Relaxed structures: Cu2ZnSiS4

In Cu2ZnSiS4, one Zn atom in 4 was replaced by Sc, Zr or Ta. All runs used one cell of 32 atoms, in which the atoms and the lattice relaxed.

Cu2ZnSiS4 (Pmn21), relaxed in r2SCAN+rVV10:
{"group": "Pmn2_1", "cell": {"a": 7.282, "b": 6.382, "c": 6.098}, "sites": [["Cu", "4b", 0.2479, 0.1719, 0.0032], ["S", "2a", 0, 0.3546, 0.8763], ["S", "2a", 0, 0.6805, 0.3437], ["S", "4b", 0.2376, 0.8347, 0.8736], ["Si", "2a", 0, 0.6704, 0.9925], ["Zn", "2a", 0, 0.3478, 0.4937]]}

Sc substituting for Zn in Cu2ZnSiS4 (Pmn21), 1 in 4, spin-polarized, relaxed in HSE06:
32
Lattice="0 6.4605 6.1522 0 -6.4774 6.1696 7.4869 -0.0084 6.1609" pbc="T T T"
Zn 0 -2.301 3.103
Cu 1.889 1.124 3.057
S 1.916 -1.111 3.823
S 0 1.972 4.088
Cu 1.872 -1.138 6.15
Si 0 -4.349 6.182
Cu 5.642 -1.139 6.171
Si 0 2.055 6.214
Zn 3.748 2.243 6.202
S 0 -2.327 6.839
S 1.748 -5.376 6.915
S 1.775 1.066 6.929
S 5.739 1.093 6.907
S 0 4.101 6.871
S 3.755 -2.088 7.15
Cu 1.913 1.138 9.221
Cu 5.598 1.116 9.218
Si 3.819 -2.134 9.296
Si 3.668 4.335 9.287
Sc 0 -2.163 9.391
S 3.735 -4.149 10.006
S 5.571 -1.119 9.984
S 3.752 2.32 9.997
S 5.323 5.445 10.043
S 2.164 -1.024 10.052
S 0 2.008 10.185
Cu 1.845 -1.148 12.332
Cu 5.615 -1.147 12.311
Zn 3.739 2.235 12.363
S 5.712 1.058 13.09
S 3.732 -2.097 13.311
Cu 5.574 1.129 15.382

Sc substituting for Zn in Cu2ZnSiS4 (Pmn21), 1 in 4, spin-polarized, relaxed in PBEsol:
32
Lattice="0 6.3258 6.0506 0 -6.3542 6.0803 7.4204 -0.0142 6.0654" pbc="T T T"
Zn 0 -2.231 3.044
Cu 1.876 1.097 3.012
S 1.879 -1.061 3.801
S 0 1.914 3.966
Si 0 -4.275 6.11
Cu 1.844 -1.144 6.069
Cu 5.609 -1.131 6.051
Si 0 1.988 6.115
Zn 3.72 2.172 6.099
S 0 4.063 6.742
S 1.759 -5.31 6.839
S 0 -2.241 6.801
S 1.796 1.006 6.834
S 5.662 1.03 6.824
S 3.732 -2.029 6.984
Si 3.792 -2.1 9.14
Cu 1.884 1.124 9.07
Cu 5.544 1.083 9.077
Si 3.628 4.24 9.125
Sc 0 -2.098 9.321
S 3.702 -4.128 9.844
S 3.719 2.212 9.83
S 5.542 -1.075 9.866
S 2.13 -0.972 9.906
S 5.291 5.368 9.892
S 0 1.958 9.994
Cu 5.577 -1.158 12.135
Cu 1.812 -1.145 12.117
Zn 3.7 2.157 12.164
S 5.624 0.992 12.9
S 3.689 -2.044 13.049
Cu 5.536 1.11 15.136

Sc substituting for Zn in Cu2ZnSiS4 (Pmn21), 1 in 4, spin-polarized, relaxed in r2SCAN:
32
Lattice="0 6.3869 6.1095 0 -6.4086 6.1321 7.4511 -0.0108 6.1208" pbc="T T T"
Cu 1.881 1.108 3.038
Zn 0 -2.263 3.077
S 1.896 -1.085 3.817
S 0 1.94 4.035
Si 0 -4.304 6.148
Cu 1.863 -1.133 6.111
Cu 5.621 -1.128 6.123
Si 0 2.025 6.171
Zn 3.732 2.203 6.156
S 0 -2.274 6.808
S 0 4.084 6.819
S 1.751 -5.333 6.891
S 1.782 1.036 6.895
S 5.7 1.064 6.879
S 3.741 -2.058 7.08
Si 3.804 -2.114 9.232
Cu 1.898 1.12 9.155
Cu 5.57 1.098 9.159
Si 3.647 4.284 9.221
Sc 0 -2.125 9.348
S 3.719 -4.138 9.937
S 5.555 -1.096 9.938
S 3.732 2.26 9.926
S 2.147 -1 10.001
S 5.304 5.397 9.99
S 0 1.978 10.101
Cu 1.83 -1.138 12.244
Cu 5.588 -1.144 12.232
Zn 3.719 2.192 12.276
S 5.669 1.025 13.016
S 3.71 -2.069 13.201
Cu 5.553 1.109 15.276

Sc substituting for Zn in Cu2ZnSiS4 (Pmn21), 1 in 4, spin-polarized, relaxed in r2SCAN+rVV10:
32
Lattice="0 6.3557 6.0856 0 -6.3808 6.1118 7.4257 -0.0125 6.0987" pbc="T T T"
Cu 1.878 1.102 3.025
Zn 0 -2.254 3.062
S 1.883 -1.079 3.806
S 0 1.927 4.013
Si 0 -4.285 6.131
Cu 1.854 -1.136 6.088
Cu 5.606 -1.128 6.098
Si 0 2.008 6.144
Zn 3.72 2.187 6.132
S 0 -2.26 6.801
S 0 4.065 6.791
S 1.748 -5.316 6.869
S 1.781 1.025 6.868
S 5.677 1.052 6.856
S 3.729 -2.049 7.05
Cu 1.89 1.119 9.117
Cu 5.548 1.089 9.123
Si 3.794 -2.106 9.197
Si 3.632 4.262 9.184
Sc 0 -2.105 9.338
S 3.705 -4.126 9.904
S 5.542 -1.091 9.905
S 3.72 2.243 9.891
S 2.147 -0.988 9.968
S 5.279 5.381 9.955
S 0 1.965 10.063
Cu 1.82 -1.14 12.196
Cu 5.572 -1.148 12.187
Zn 3.705 2.174 12.231
S 5.645 1.012 12.967
S 3.696 -2.061 13.149
Cu 5.535 1.106 15.216

Zr substituting for Zn in Cu2ZnSiS4 (Pmn21), 1 in 4, relaxed in HSE06:
32
Lattice="0 6.4664 6.1118 0 -6.5104 6.1581 7.4879 -0.022 6.1349" pbc="T T T"
Cu 1.892 1.107 3.039
Zn 0 -2.307 3.073
S 1.909 -1.122 3.819
S 0 1.995 4.018
Cu 5.678 -1.166 6.12
Si 0 -4.374 6.185
Cu 1.843 -1.179 6.153
Si 0 2.004 6.167
Zn 3.75 2.227 6.172
S 0 4.074 6.788
S 1.751 -5.416 6.889
S 0 -2.356 6.936
S 1.791 1.038 6.893
S 5.737 1.073 6.866
S 3.772 -2.112 7.106
Si 3.835 -2.16 9.247
Cu 5.596 1.085 9.174
Cu 1.91 1.15 9.178
Si 3.653 4.328 9.224
Zr 0 -2.161 9.471
S 3.758 2.317 9.942
S 3.73 -4.172 9.965
S 5.579 -1.144 9.954
S 2.166 -1.018 10.001
S 5.322 5.471 9.977
S 0 2.019 10.138
Cu 1.81 -1.188 12.254
Cu 5.645 -1.201 12.288
Zn 3.738 2.205 12.307
S 5.697 1.016 13.028
S 3.716 -2.134 13.241
Cu 5.578 1.128 15.313

Zr substituting for Zn in Cu2ZnSiS4 (Pmn21), 1 in 4, relaxed in PBEsol:
32
Lattice="0 6.3279 5.9861 0 -6.3971 6.0591 7.4362 -0.0346 6.0226" pbc="T T T"
Zn 0 -2.238 2.961
Cu 1.89 1.067 2.989
S 1.866 -1.087 3.783
S 0 1.898 3.886
Cu 5.65 -1.17 5.965
Si 0 1.874 6.047
Si 0 -4.276 6.116
Cu 1.808 -1.205 6.057
Zn 3.744 2.144 6.053
S 0 4.008 6.561
S 1.755 -5.358 6.795
S 1.846 0.961 6.78
S 5.681 1.005 6.759
S 3.756 -2.061 6.908
S 0 -2.259 6.951
Cu 5.546 1.032 9.011
Cu 1.889 1.151 9.005
Si 3.616 4.23 9.019
Si 3.82 -2.133 9.055
Zr 0 -2.104 9.506
S 3.745 2.21 9.745
S 3.691 -4.153 9.781
S 5.57 -1.121 9.805
S 2.174 -0.947 9.82
S 5.262 5.416 9.784
S 0 1.975 9.917
Cu 1.786 -1.204 11.988
Cu 5.629 -1.239 12.079
Zn 3.692 2.109 12.076
S 5.59 0.927 12.802
S 3.68 -2.096 12.931
Cu 5.548 1.117 15.027

Zr substituting for Zn in Cu2ZnSiS4 (Pmn21), 1 in 4, relaxed in r2SCAN:
32
Lattice="0 6.3874 6.0681 0 -6.4408 6.1247 7.4642 -0.0267 6.0964" pbc="T T T"
Zn 0 -2.271 3.042
Cu 1.888 1.09 3.024
S 1.888 -1.1 3.814
S 0 1.955 3.965
Cu 1.839 -1.177 6.113
Cu 5.667 -1.162 6.071
Si 0 1.955 6.125
Zn 3.746 2.182 6.126
Si 0 -4.323 6.153
S 0 4.047 6.729
S 5.712 1.043 6.84
S 1.753 -5.371 6.868
S 0 -2.293 6.91
S 1.813 1.005 6.861
S 3.763 -2.082 7.037
Cu 1.9 1.13 9.114
Cu 5.576 1.063 9.121
Si 3.83 -2.142 9.183
Si 3.634 4.272 9.154
Zr 0 -2.118 9.45
S 3.718 -4.162 9.901
S 5.577 -1.126 9.91
S 3.747 2.253 9.873
S 5.296 5.426 9.928
S 2.168 -0.988 9.956
S 0 1.981 10.052
Cu 1.797 -1.188 12.167
Cu 5.625 -1.204 12.209
Zn 3.718 2.155 12.223
S 5.652 0.979 12.958
S 3.701 -2.109 13.133
Cu 5.564 1.103 15.211

Zr substituting for Zn in Cu2ZnSiS4 (Pmn21), 1 in 4, relaxed in r2SCAN+rVV10:
32
Lattice="0 6.3551 6.0397 0 -6.4149 6.103 7.4395 -0.0299 6.0713" pbc="T T T"
Zn 0 -2.263 3.018
Cu 1.887 1.078 3.01
S 1.874 -1.097 3.801
S 0 1.933 3.94
Cu 5.651 -1.163 6.041
Si 0 -4.301 6.138
Cu 1.826 -1.184 6.087
Si 0 1.931 6.093
Zn 3.736 2.163 6.1
S 0 4.023 6.686
S 1.749 -5.355 6.844
S 1.813 0.992 6.83
S 5.69 1.03 6.813
S 0 -2.28 6.914
S 3.751 -2.074 7.001
Si 3.821 -2.135 9.142
Cu 5.553 1.048 9.081
Cu 1.894 1.131 9.072
Si 3.619 4.25 9.11
Zr 0 -2.102 9.453
S 3.738 2.236 9.832
S 3.701 -4.149 9.864
S 5.566 -1.127 9.872
S 2.175 -0.973 9.917
S 5.265 5.412 9.886
S 0 1.969 10.011
Cu 1.788 -1.193 12.112
Cu 5.613 -1.214 12.158
Zn 3.703 2.134 12.171
S 5.626 0.962 12.902
S 3.688 -2.104 13.072
Cu 5.546 1.101 15.143

Ta substituting for Zn in Cu2ZnSiS4 (Pmn21), 1 in 4, spin-polarized, relaxed in HSE06:
32
Lattice="0 6.4698 6.1409 0 -6.4968 6.1688 7.414 -0.0135 6.1548" pbc="T T T"
Cu 1.872 1.123 3.049
Zn 0 -2.279 3.115
S 1.925 -1.088 3.835
S 0 2.041 4.043
Cu 5.603 -1.143 6.14
Si 0 -4.363 6.198
Cu 1.828 -1.157 6.151
Si 0 2.056 6.221
Zn 3.712 2.246 6.19
S 1.741 -5.408 6.911
S 0 -2.354 6.933
S 1.766 1.052 6.921
S 5.673 1.075 6.897
S 0 4.098 6.881
S 3.721 -2.099 7.134
Cu 1.884 1.122 9.216
Cu 5.542 1.109 9.203
Si 3.754 -2.14 9.277
Si 3.66 4.343 9.263
Ta 0 -2.245 9.382
S 3.706 -4.156 9.995
S 2.01 -1.065 10.009
S 5.49 -1.102 9.989
S 3.708 2.328 9.981
S 5.404 5.418 9.995
S 0 2.052 10.192
Cu 1.811 -1.156 12.295
Cu 5.586 -1.17 12.306
Zn 3.702 2.233 12.345
S 5.648 1.039 13.075
S 3.693 -2.112 13.288
Cu 5.53 1.109 15.371

Ta substituting for Zn in Cu2ZnSiS4 (Pmn21), 1 in 4, spin-polarized, relaxed in PBEsol:
32
Lattice="0 6.3253 6.0621 0 -6.3601 6.0984 7.3466 -0.0174 6.0802" pbc="T T T"
Cu 1.855 1.109 3.008
Zn 0 -2.212 3.073
S 1.88 -1.032 3.819
S 0 1.97 3.952
Si 0 -4.267 6.129
Cu 1.805 -1.15 6.073
Cu 5.559 -1.133 6.059
Zn 3.684 2.175 6.101
Si 0 1.985 6.154
S 5.602 1.017 6.836
S 0 4.05 6.793
S 1.744 -5.326 6.854
S 0 -2.247 6.885
S 1.784 0.991 6.864
S 3.688 -2.037 6.997
Cu 1.863 1.099 9.103
Cu 5.491 1.091 9.088
Si 3.624 4.253 9.135
Si 3.723 -2.089 9.153
Ta 0 -2.189 9.295
S 3.673 2.218 9.85
S 3.673 -4.124 9.868
S 1.962 -1.017 9.913
S 5.467 -1.05 9.899
S 5.385 5.325 9.895
S 0 1.985 10.032
Cu 1.788 -1.151 12.139
Cu 5.541 -1.167 12.154
Zn 3.662 2.157 12.182
S 5.562 0.973 12.944
S 3.659 -2.055 13.077
Cu 5.483 1.081 15.183

Ta substituting for Zn in Cu2ZnSiS4 (Pmn21), 1 in 4, spin-polarized, relaxed in r2SCAN:
32
Lattice="0 6.3948 6.1098 0 -6.4212 6.1373 7.3811 -0.0132 6.1235" pbc="T T T"
Cu 1.86 1.111 3.035
Zn 0 -2.242 3.093
S 1.904 -1.061 3.832
S 0 2.002 4.003
Cu 1.825 -1.14 6.114
Cu 5.574 -1.127 6.108
Si 0 -4.311 6.161
Si 0 2.028 6.194
Zn 3.696 2.209 6.152
S 0 4.082 6.846
S 1.743 -5.356 6.893
S 0 -2.29 6.884
S 1.773 1.027 6.905
S 5.638 1.052 6.879
S 3.704 -2.065 7.078
Si 3.738 -2.113 9.229
Cu 1.877 1.102 9.169
Cu 5.521 1.098 9.159
Si 3.643 4.295 9.215
Ta 0 -2.213 9.321
S 3.69 -4.139 9.942
S 3.691 2.269 9.928
S 5.477 -1.074 9.955
S 1.987 -1.04 9.978
S 5.395 5.368 9.964
S 0 2.016 10.119
Cu 5.556 -1.154 12.237
Cu 1.807 -1.14 12.232
Zn 3.685 2.196 12.276
S 5.608 1.013 13.028
S 3.677 -2.078 13.201
Cu 5.504 1.089 15.292

Ta substituting for Zn in Cu2ZnSiS4 (Pmn21), 1 in 4, spin-polarized, relaxed in r2SCAN+rVV10:
32
Lattice="0 6.3644 6.0886 0 -6.3954 6.1208 7.3522 -0.0155 6.1047" pbc="T T T"
Cu 1.854 1.107 3.022
Zn 0 -2.233 3.084
S 1.89 -1.053 3.822
S 0 1.988 3.989
Si 0 -4.294 6.145
Cu 1.816 -1.143 6.092
Cu 5.556 -1.128 6.087
Zn 3.683 2.194 6.132
Si 0 2.011 6.174
S 0 4.062 6.825
S 1.739 -5.34 6.875
S 0 -2.278 6.873
S 1.771 1.014 6.884
S 5.614 1.04 6.859
S 3.69 -2.057 7.053
Cu 1.871 1.099 9.137
Cu 5.498 1.092 9.127
Si 3.726 -2.105 9.2
Si 3.626 4.275 9.183
Ta 0 -2.2 9.305
S 3.674 -4.127 9.914
S 5.462 -1.068 9.927
S 3.679 2.253 9.898
S 5.368 5.351 9.934
S 1.984 -1.029 9.951
S 0 2.002 10.085
Cu 5.536 -1.158 12.197
Cu 1.796 -1.143 12.192
Zn 3.67 2.178 12.237
S 5.581 0.998 12.989
S 3.662 -2.073 13.158
Cu 5.481 1.083 15.242
